Relaxed structures: P

Hydrostatic pressure was applied to P. The atoms and the lattice relaxed at each pressure.

P (P-1), relaxed in r2SCAN+D3(BJ) (our DFT code):
{"group": "P-1", "cell": {"a": 5.481, "b": 10.767, "c": 10.906, "alpha": 94.53, "beta": 99.31, "gamma": 100.67}, "sites": [["P", "2i", 0.0072, 0.146, 0.305], ["P", "2i", 0.0764, 0.3677, 0.6327], ["P", "2i", 0.083, 0.9965, 0.1762], ["P", "2i", 0.1765, 0.0526, 0.6942], ["P", "2i", 0.1988, 0.5089, 0.3645], ["P", "2i", 0.2231, 0.6216, 0.9406], ["P", "2i", 0.2297, 0.0099, 0.3767], ["P", "2i", 0.2378, 0.6798, 0.2671], ["P", "2i", 0.309, 0.6975, 0.4718], ["P", "2i", 0.3731, 0.321, 0.9814], ["P", "2i", 0.4106, 0.8218, 0.9585], ["P", "2i", 0.4925, 0.6841, 0.8193]]}

P (P-1), relaxed in rVV10 (our DFT code):
{"group": "P-1", "cell": {"a": 5.498, "b": 10.791, "c": 10.859, "alpha": 95.65, "beta": 98.7, "gamma": 100.4}, "sites": [["P", "2i", 0.0138, 0.1479, 0.298], ["P", "2i", 0.0758, 0.3646, 0.6342], ["P", "2i", 0.091, 0.9898, 0.1715], ["P", "2i", 0.169, 0.0513, 0.6934], ["P", "2i", 0.2031, 0.5102, 0.3684], ["P", "2i", 0.2315, 0.6206, 0.9463], ["P", "2i", 0.2406, 0.0146, 0.3759], ["P", "2i", 0.2521, 0.6813, 0.2698], ["P", "2i", 0.3064, 0.7026, 0.4782], ["P", "2i", 0.3585, 0.3188, 0.9842], ["P", "2i", 0.4167, 0.8226, 0.9554], ["P", "2i", 0.4897, 0.6763, 0.8139]]}

P (P-1), relaxed in r2SCAN+D3(BJ)-ATM (our DFT code):
{"group": "P-1", "cell": {"a": 5.504, "b": 10.819, "c": 10.965, "alpha": 94.49, "beta": 99.38, "gamma": 100.7}, "sites": [["P", "2i", 0.0065, 0.1452, 0.3061], ["P", "2i", 0.0753, 0.3686, 0.6326], ["P", "2i", 0.0818, 0.9974, 0.1769], ["P", "2i", 0.1756, 0.0528, 0.6941], ["P", "2i", 0.1992, 0.509, 0.3638], ["P", "2i", 0.2226, 0.6222, 0.9401], ["P", "2i", 0.2293, 0.0097, 0.3763], ["P", "2i", 0.2369, 0.6795, 0.2674], ["P", "2i", 0.3093, 0.6965, 0.471], ["P", "2i", 0.3754, 0.3211, 0.9812], ["P", "2i", 0.4098, 0.8215, 0.9595], ["P", "2i", 0.4924, 0.6854, 0.8204]]}

P (P-1), relaxed in HSE06+D3(BJ) (our DFT code):
{"group": "P-1", "cell": {"a": 5.298, "b": 10.381, "c": 10.532, "alpha": 94.62, "beta": 98.67, "gamma": 100.36}, "sites": [["P", "2i", 0.0036, 0.149, 0.3039], ["P", "2i", 0.0793, 0.9918, 0.1719], ["P", "2i", 0.0855, 0.3677, 0.6324], ["P", "2i", 0.1801, 0.0554, 0.6888], ["P", "2i", 0.2001, 0.5052, 0.3645], ["P", "2i", 0.2189, 0.62, 0.9399], ["P", "2i", 0.2386, 0.0108, 0.3775], ["P", "2i", 0.2388, 0.6811, 0.2631], ["P", "2i", 0.3098, 0.7003, 0.474], ["P", "2i", 0.3663, 0.322, 0.9814], ["P", "2i", 0.4103, 0.8266, 0.9598], ["P", "2i", 0.4968, 0.6857, 0.8142]]}

P (P-1), relaxed in LDA (CP2K):
{"group": "P-1", "cell": {"a": 5.366, "b": 10.18, "c": 10.188, "alpha": 94.19, "beta": 100.71, "gamma": 97.89}, "sites": [["P", "2i", 0.0194, 0.2824, 0.1548], ["P", "2i", 0.0824, 0.6454, 0.3656], ["P", "2i", 0.1076, 0.1657, 0.9826], ["P", "2i", 0.1619, 0.6894, 0.0517], ["P", "2i", 0.2218, 0.3837, 0.5166], ["P", "2i", 0.2507, 0.3809, 0.0226], ["P", "2i", 0.2517, 0.9587, 0.6155], ["P", "2i", 0.2719, 0.2684, 0.6917], ["P", "2i", 0.2802, 0.486, 0.7209], ["P", "2i", 0.3303, 0.9885, 0.3162], ["P", "2i", 0.4287, 0.9399, 0.825], ["P", "2i", 0.4897, 0.8016, 0.6614]]}

P (P-1), at 0.5 GPa, relaxed in r2SCAN+D3(BJ) (our DFT code):
{"group": "P-1", "cell": {"a": 5.402, "b": 10.602, "c": 10.752, "alpha": 94.48, "beta": 99.25, "gamma": 100.62}, "sites": [["P", "2i", 0.0049, 0.1471, 0.3059], ["P", "2i", 0.0794, 0.3692, 0.6325], ["P", "2i", 0.0816, 0.9959, 0.1745], ["P", "2i", 0.1787, 0.0547, 0.6928], ["P", "2i", 0.2011, 0.5063, 0.3639], ["P", "2i", 0.2191, 0.6211, 0.9401], ["P", "2i", 0.2335, 0.0097, 0.3774], ["P", "2i", 0.2389, 0.6803, 0.2657], ["P", "2i", 0.3113, 0.6974, 0.4732], ["P", "2i", 0.3721, 0.3217, 0.9799], ["P", "2i", 0.4096, 0.8242, 0.9606], ["P", "2i", 0.4942, 0.6859, 0.8184]]}

P (P-1), at 0.5 GPa, relaxed in rVV10 (our DFT code):
{"group": "P-1", "cell": {"a": 5.431, "b": 10.664, "c": 10.727, "alpha": 95.68, "beta": 98.64, "gamma": 100.46}, "sites": [["P", "2i", 0.0115, 0.1485, 0.2978], ["P", "2i", 0.0801, 0.3645, 0.634], ["P", "2i", 0.0915, 0.9887, 0.1703], ["P", "2i", 0.1735, 0.0532, 0.6939], ["P", "2i", 0.2022, 0.509, 0.3687], ["P", "2i", 0.231, 0.6192, 0.9452], ["P", "2i", 0.2405, 0.014, 0.3772], ["P", "2i", 0.2494, 0.6806, 0.2668], ["P", "2i", 0.308, 0.7048, 0.4777], ["P", "2i", 0.354, 0.3188, 0.985], ["P", "2i", 0.4174, 0.8239, 0.9546], ["P", "2i", 0.4912, 0.6762, 0.811]]}

P (P-1), at 0.5 GPa, relaxed in r2SCAN+D3(BJ)-ATM (our DFT code):
{"group": "P-1", "cell": {"a": 5.42, "b": 10.641, "c": 10.794, "alpha": 94.49, "beta": 99.26, "gamma": 100.64}, "sites": [["P", "2i", 0.0049, 0.1466, 0.3061], ["P", "2i", 0.0786, 0.3695, 0.6326], ["P", "2i", 0.0811, 0.996, 0.175], ["P", "2i", 0.1776, 0.0547, 0.6926], ["P", "2i", 0.2011, 0.5066, 0.3638], ["P", "2i", 0.2198, 0.6214, 0.9401], ["P", "2i", 0.2334, 0.0098, 0.377], ["P", "2i", 0.2386, 0.6799, 0.2659], ["P", "2i", 0.311, 0.6971, 0.4726], ["P", "2i", 0.3727, 0.3215, 0.9804], ["P", "2i", 0.4094, 0.8238, 0.9607], ["P", "2i", 0.4936, 0.6862, 0.8188]]}

P (P-1), at 0.5 GPa, relaxed in HSE06+D3(BJ) (our DFT code):
{"group": "P-1", "cell": {"a": 5.231, "b": 10.252, "c": 10.373, "alpha": 94.61, "beta": 98.49, "gamma": 100.54}, "sites": [["P", "2i", 0.0054, 0.1502, 0.3009], ["P", "2i", 0.081, 0.9883, 0.1698], ["P", "2i", 0.0903, 0.367, 0.6332], ["P", "2i", 0.1814, 0.0562, 0.6876], ["P", "2i", 0.1994, 0.5048, 0.3663], ["P", "2i", 0.22, 0.6183, 0.9405], ["P", "2i", 0.2397, 0.6812, 0.2609], ["P", "2i", 0.2427, 0.0117, 0.3783], ["P", "2i", 0.3089, 0.7036, 0.475], ["P", "2i", 0.3589, 0.3218, 0.9829], ["P", "2i", 0.4138, 0.8275, 0.9566], ["P", "2i", 0.4974, 0.6825, 0.8097]]}

P (P-1), at 1 GPa, relaxed in r2SCAN+D3(BJ) (our DFT code):
{"group": "P-1", "cell": {"a": 5.346, "b": 10.481, "c": 10.608, "alpha": 94.64, "beta": 99.09, "gamma": 100.61}, "sites": [["P", "2i", 0.006, 0.1486, 0.3031], ["P", "2i", 0.0821, 0.3672, 0.6322], ["P", "2i", 0.0841, 0.9932, 0.1724], ["P", "2i", 0.1806, 0.0549, 0.6931], ["P", "2i", 0.2001, 0.5062, 0.3654], ["P", "2i", 0.2201, 0.6198, 0.9406], ["P", "2i", 0.2352, 0.0105, 0.3783], ["P", "2i", 0.24, 0.6808, 0.2645], ["P", "2i", 0.3121, 0.7003, 0.4747], ["P", "2i", 0.3665, 0.3217, 0.9804], ["P", "2i", 0.4126, 0.825, 0.9582], ["P", "2i", 0.4955, 0.6826, 0.8152]]}

P (P-1), at 1 GPa, relaxed in rVV10 (our DFT code):
{"group": "P-1", "cell": {"a": 5.386, "b": 10.548, "c": 10.614, "alpha": 95.63, "beta": 98.73, "gamma": 100.39}, "sites": [["P", "2i", 0.0126, 0.1507, 0.2966], ["P", "2i", 0.0814, 0.3638, 0.6342], ["P", "2i", 0.092, 0.9881, 0.1689], ["P", "2i", 0.1744, 0.0526, 0.6934], ["P", "2i", 0.2027, 0.508, 0.3687], ["P", "2i", 0.2275, 0.6193, 0.9466], ["P", "2i", 0.243, 0.015, 0.3779], ["P", "2i", 0.2537, 0.683, 0.2682], ["P", "2i", 0.3082, 0.7045, 0.4811], ["P", "2i", 0.3542, 0.3198, 0.9819], ["P", "2i", 0.4187, 0.8253, 0.9556], ["P", "2i", 0.4919, 0.6748, 0.8116]]}

P (P-1), at 1 GPa, relaxed in r2SCAN+D3(BJ)-ATM (our DFT code):
{"group": "P-1", "cell": {"a": 5.36, "b": 10.509, "c": 10.648, "alpha": 94.61, "beta": 99.1, "gamma": 100.62}, "sites": [["P", "2i", 0.0053, 0.1479, 0.3042], ["P", "2i", 0.0818, 0.3686, 0.6328], ["P", "2i", 0.0828, 0.9937, 0.173], ["P", "2i", 0.1796, 0.0553, 0.6924], ["P", "2i", 0.2013, 0.506, 0.365], ["P", "2i", 0.2195, 0.6202, 0.94], ["P", "2i", 0.2355, 0.0103, 0.3779], ["P", "2i", 0.2396, 0.6802, 0.2644], ["P", "2i", 0.3111, 0.6996, 0.4739], ["P", "2i", 0.3683, 0.3217, 0.9806], ["P", "2i", 0.4112, 0.825, 0.9592], ["P", "2i", 0.4951, 0.6844, 0.8158]]}

P (P-1), at 1 GPa, relaxed in HSE06+D3(BJ) (our DFT code):
{"group": "P-1", "cell": {"a": 5.191, "b": 10.144, "c": 10.224, "alpha": 94.88, "beta": 98.41, "gamma": 100.57}, "sites": [["P", "2i", 0.01, 0.153, 0.296], ["P", "2i", 0.0888, 0.9863, 0.1672], ["P", "2i", 0.0936, 0.3626, 0.6328], ["P", "2i", 0.1858, 0.0543, 0.692], ["P", "2i", 0.197, 0.507, 0.3695], ["P", "2i", 0.2236, 0.6167, 0.9433], ["P", "2i", 0.2402, 0.0126, 0.3802], ["P", "2i", 0.2404, 0.6831, 0.2603], ["P", "2i", 0.3078, 0.7095, 0.4775], ["P", "2i", 0.3502, 0.3216, 0.9847], ["P", "2i", 0.4191, 0.8273, 0.9512], ["P", "2i", 0.495, 0.6746, 0.8051]]}

P (P-1), at 1.5 GPa, relaxed in r2SCAN+D3(BJ) (our DFT code):
{"group": "P-1", "cell": {"a": 5.299, "b": 10.371, "c": 10.487, "alpha": 94.71, "beta": 98.93, "gamma": 100.61}, "sites": [["P", "2i", 0.0068, 0.1498, 0.3013], ["P", "2i", 0.085, 0.3666, 0.6326], ["P", "2i", 0.0853, 0.9911, 0.1708], ["P", "2i", 0.1816, 0.0553, 0.6925], ["P", "2i", 0.2002, 0.5057, 0.3664], ["P", "2i", 0.2206, 0.619, 0.9411], ["P", "2i", 0.2375, 0.0111, 0.3789], ["P", "2i", 0.2409, 0.6812, 0.2632], ["P", "2i", 0.3115, 0.7025, 0.4756], ["P", "2i", 0.362, 0.3216, 0.9812], ["P", "2i", 0.4144, 0.8261, 0.9567], ["P", "2i", 0.4958, 0.6809, 0.8123]]}

P (P-1), at 1.5 GPa, relaxed in rVV10 (our DFT code):
{"group": "P-1", "cell": {"a": 5.344, "b": 10.455, "c": 10.515, "alpha": 95.61, "beta": 98.7, "gamma": 100.41}, "sites": [["P", "2i", 0.0122, 0.1517, 0.2956], ["P", "2i", 0.0843, 0.3636, 0.6342], ["P", "2i", 0.0927, 0.9871, 0.1677], ["P", "2i", 0.1762, 0.0531, 0.6933], ["P", "2i", 0.2026, 0.5076, 0.3692], ["P", "2i", 0.2265, 0.6187, 0.9467], ["P", "2i", 0.2442, 0.0154, 0.3787], ["P", "2i", 0.2534, 0.6837, 0.2672], ["P", "2i", 0.308, 0.706, 0.4821], ["P", "2i", 0.352, 0.3201, 0.9816], ["P", "2i", 0.4199, 0.8262, 0.955], ["P", "2i", 0.4927, 0.6738, 0.8101]]}

P (P-1), at 1.5 GPa, relaxed in LDA (VASP):
{"group": "P-1", "cell": {"a": 5.212, "b": 9.812, "c": 9.859, "alpha": 93.82, "beta": 97.87, "gamma": 100.67}, "sites": [["P", "2i", 0.0204, 0.161, 0.2811], ["P", "2i", 0.0896, 0.3674, 0.6497], ["P", "2i", 0.1113, 0.9816, 0.1622], ["P", "2i", 0.1669, 0.0532, 0.6876], ["P", "2i", 0.2266, 0.5123, 0.3854], ["P", "2i", 0.2481, 0.6139, 0.9635], ["P", "2i", 0.2575, 0.0236, 0.3845], ["P", "2i", 0.2768, 0.7236, 0.4901], ["P", "2i", 0.2805, 0.6947, 0.2661], ["P", "2i", 0.3208, 0.3172, 0.9863], ["P", "2i", 0.4319, 0.8311, 0.9416], ["P", "2i", 0.4881, 0.6605, 0.7983]]}

P (P-1), at 1.5 GPa, relaxed in r2SCAN+D3(BJ)-ATM (our DFT code):
{"group": "P-1", "cell": {"a": 5.312, "b": 10.4, "c": 10.525, "alpha": 94.7, "beta": 98.96, "gamma": 100.61}, "sites": [["P", "2i", 0.0065, 0.1493, 0.3022], ["P", "2i", 0.0844, 0.3675, 0.6329], ["P", "2i", 0.0848, 0.9917, 0.1714], ["P", "2i", 0.181, 0.0554, 0.6924], ["P", "2i", 0.2011, 0.5057, 0.3663], ["P", "2i", 0.2202, 0.6192, 0.9406], ["P", "2i", 0.2373, 0.0109, 0.3787], ["P", "2i", 0.2408, 0.6806, 0.2633], ["P", "2i", 0.3111, 0.702, 0.4751], ["P", "2i", 0.3636, 0.3216, 0.9812], ["P", "2i", 0.4133, 0.826, 0.9574], ["P", "2i", 0.4956, 0.6821, 0.8131]]}

P (P-1), at 1.5 GPa, relaxed in HSE06+D3(BJ) (our DFT code):
{"group": "P-1", "cell": {"a": 5.146, "b": 10.043, "c": 10.122, "alpha": 94.86, "beta": 98.26, "gamma": 100.61}, "sites": [["P", "2i", 0.0097, 0.1535, 0.2957], ["P", "2i", 0.0882, 0.9845, 0.166], ["P", "2i", 0.0967, 0.3635, 0.6337], ["P", "2i", 0.1868, 0.0558, 0.6904], ["P", "2i", 0.1982, 0.5059, 0.3702], ["P", "2i", 0.2226, 0.6159, 0.9425], ["P", "2i", 0.2405, 0.6825, 0.2581], ["P", "2i", 0.243, 0.0125, 0.3806], ["P", "2i", 0.3071, 0.7112, 0.4774], ["P", "2i", 0.3476, 0.3216, 0.9856], ["P", "2i", 0.4195, 0.8287, 0.9506], ["P", "2i", 0.4956, 0.6749, 0.8025]]}
